Zr2Nb2AlGa (P4/nmm)

This crystal was built from ZrNbGa (P4/nmm) by making a 2 + 2 superlattice of Ga and Al (001) planes (on the ordered crystal's own axes).

Method
r2SCAN: meta-GGA DFT (VASP), gave the structure
PBEsol: plane-wave DFT (VASP), relaxed for itself
SG4: plane-wave DFT (VASP), relaxed for itself

Computing times, on virtual CPUs of a shared Intel Xeon server
Method | k-points | One run
r2SCAN (VASP) | 9×9×2 | 4.8 min on 2 CPUs
PBEsol (VASP) | 9×9×2 | 3.1 min on 2 CPUs
SG4 (VASP) | 9×9×2 | 3.5 min on 2 CPUs
One run is the wall time to compute the 12-atom cell from scratch, at fixed geometry with those k-points, plus any analysis of its bands, orbitals and charges, which differs between methods.

Optical values are for the mean permittivity over polarisations, from direct transitions, broadened by 0.1 eV or more, and lack excitons, local fields and phonons. They have a k-mesh of their own (14×14×4), which can leave them a few per cent off. Free electrons have Gaussian fillings of 0.2 eV here, and an assumed damping of 0.1 eV. In tests on known metals, the reflectance of orange or red light was typically 5 points off, but up to 30 in coloured ones such as copper and gold. In tests on known crystals, the index and extinction at 193 nm were typically 0.1 off, and at times 0.6. SG4 is a GGA for solids, built on the semiclassical atom's expansion to fourth order. The density of states is a broadened average over interpolated bands, and can be 20% or more from the value at the Fermi level itself.

Structure
Tetragonal, P4/nmm (No. 129, origin choice 1), with a = 3.874 Å, c = 15.318 Å
Al 2c (1/2, 0, 0.3667)
Ga 2c (0, 1/2, 0.1320)
Zr 2c (1/2, 0, 0.1771), 2c (0, 1/2, 0.3192)
Nb 2a (0, 0, 0), 2b (0, 0, 1/2)

Properties
Formation energy (eV/atom): r2SCAN gives −0.423, PBEsol gives −0.375, SG4 gives −0.385
Volume per atom (Å³): r2SCAN gives 19.16, PBEsol gives 18.67, SG4 gives 18.71
Reflectance at 589 nm (%): r2SCAN gives 48.0, PBEsol gives 49.4, SG4 gives 48.8
Refractive index at 589 nm: r2SCAN gives 2.98, PBEsol gives 3.29, SG4 gives 3.26
Extinction coefficient at 193 nm: r2SCAN gives 1.85, PBEsol gives 2.08, SG4 gives 2.07
Density of states within 0.4 eV of E_F (states/eV per atom): r2SCAN gives 0.80, PBEsol gives 0.84, SG4 gives 0.84

It has no band gap in r2SCAN, and the states at the Fermi level are mainly Nb d and Zr d.